Relaxed structures: Ba4AsSe2

Films of Ba4AsSe2 were cut with (010) or (110) faces. Each has the bulk's composition, and bare surfaces. Indices refer to the conventional cell of the ordered crystal (Cmcm). The in-plane lattice was held at the bulk's, and all atoms relaxed.

Ba4AsSe2 (Cmcm), relaxed in PBEsol:
{"group": "Cmcm", "cell": {"a": 4.564, "b": 15.07, "c": 15.196}, "sites": [["As", "4c", 0, 0.1117, 0.75], ["Ba", "4a", 0, 0, 0], ["Ba", "4c", 0, 0.4626, 0.75], ["Ba", "8f", 0, 0.2793, 0.1262], ["Se", "8f", 0, 0.363, 0.5638]]}

The (010) surface of Ba4AsSe2 (Cmcm), 15.1 Å film, relaxed in r2SCAN:
28
Lattice="15.4417 0 0 0 4.6437 0 0 0 27.189" pbc="T T F"
Ba 9.651 0 6.528
Ba 13.512 0 6.528
Se 0.827 0 7.853
Se 6.894 0 7.853
As 11.581 2.322 7.936
Ba 3.86 0 8.92
Ba 0.178 2.322 9.912
Ba 7.543 2.322 9.912
Ba 11.581 0 10.376
As 3.86 2.322 11.241
Se 8.733 0 11.95
Se 14.429 0 11.95
Ba 2 0 13.103
Ba 5.721 0 13.103
Ba 9.721 2.322 14.086
Ba 13.442 2.322 14.086
Se 1.012 2.322 15.239
Se 6.708 2.322 15.239
As 11.581 0 15.948
Ba 3.86 2.322 16.813
Ba 7.899 0 17.277
Ba 15.263 0 17.277
Ba 11.581 2.322 18.269
As 3.86 0 19.253
Se 8.548 2.322 19.336
Se 14.615 2.322 19.336
Ba 1.93 2.322 20.661
Ba 5.791 2.322 20.661

The (010) surface of Ba4AsSe2 (Cmcm), 15.1 Å film, relaxed in PBEsol:
28
Lattice="15.1966 0 0 0 4.5642 0 0 0 27.189" pbc="T T F"
Ba 9.493 0 6.649
Ba 13.302 0 6.649
Se 0.823 0 7.917
Se 6.776 0 7.917
As 11.397 2.283 8.019
Ba 3.799 0 8.989
Ba 0.187 2.282 9.976
Ba 7.412 2.282 9.976
Ba 11.397 0 10.404
As 3.799 2.282 11.28
Se 8.614 0 11.98
Se 14.18 0 11.98
Ba 1.962 0 13.099
Ba 5.636 0 13.099
Ba 9.561 2.282 14.09
Ba 13.234 2.282 14.09
Se 1.016 2.282 15.209
Se 6.582 2.282 15.209
As 11.397 0 15.909
Ba 3.799 2.282 16.785
Ba 7.785 0 17.213
Ba 15.01 0 17.213
Ba 11.397 2.282 18.2
As 3.799 0 19.17
Se 8.421 2.282 19.272
Se 14.374 2.282 19.272
Ba 1.895 2.282 20.54
Ba 5.703 2.282 20.54

The (110) surface of Ba4AsSe2 (Cmcm), 8.7 Å film, relaxed in r2SCAN:
28
Lattice="15.4417 0 0 0 8.0091 0 0 0 21.4081" pbc="T T F"
Ba 11.581 0.307 6.233
Se 8.997 6.825 7.028
Se 14.166 6.825 7.028
Ba 1.706 5.749 7.252
Ba 6.015 5.749 7.252
Ba 8.424 1.482 8.598
Ba 14.738 1.482 8.598
As 11.581 2.452 8.655
As 3.86 7.239 8.978
Ba 3.86 2.408 9.554
Ba 9.718 5.284 9.77
Ba 13.445 5.284 9.77
Se 0.916 3.999 9.929
Se 6.805 3.999 9.929
Se 8.637 0.039 11.479
Se 14.526 0.039 11.479
Ba 1.997 6.763 11.638
Ba 5.724 6.763 11.638
Ba 11.581 1.629 11.854
As 11.581 4.807 12.43
As 3.86 1.586 12.753
Ba 0.703 2.556 12.81
Ba 7.018 2.556 12.81
Ba 9.427 6.297 14.156
Ba 13.736 6.297 14.156
Se 1.276 5.222 14.38
Se 6.445 5.222 14.38
Ba 3.86 3.731 15.175

The (110) surface of Ba4AsSe2 (Cmcm), 8.7 Å film, relaxed in PBEsol:
28
Lattice="15.1966 0 0 0 7.8724 0 0 0 21.4081" pbc="T T F"
Ba 11.397 0.313 6.324
Se 8.861 6.686 7.075
Se 13.934 6.686 7.075
Ba 1.666 5.662 7.297
Ba 5.933 5.662 7.297
Ba 8.267 1.428 8.659
Ba 14.528 1.428 8.659
As 11.397 2.397 8.724
As 3.799 7.151 8.957
Ba 3.799 2.396 9.57
Ba 9.573 5.18 9.798
Ba 13.222 5.18 9.798
Se 0.921 3.953 9.91
Se 6.677 3.953 9.91
Se 8.52 0.016 11.498
Se 14.275 0.016 11.498
Ba 1.975 6.661 11.61
Ba 5.624 6.661 11.61
Ba 11.397 1.572 11.838
As 11.397 4.69 12.451
As 3.799 1.572 12.684
Ba 0.669 2.541 12.749
Ba 6.929 2.541 12.749
Ba 9.264 6.179 14.111
Ba 13.531 6.179 14.111
Se 1.262 5.155 14.333
Se 6.336 5.155 14.333
Ba 3.799 3.655 15.084
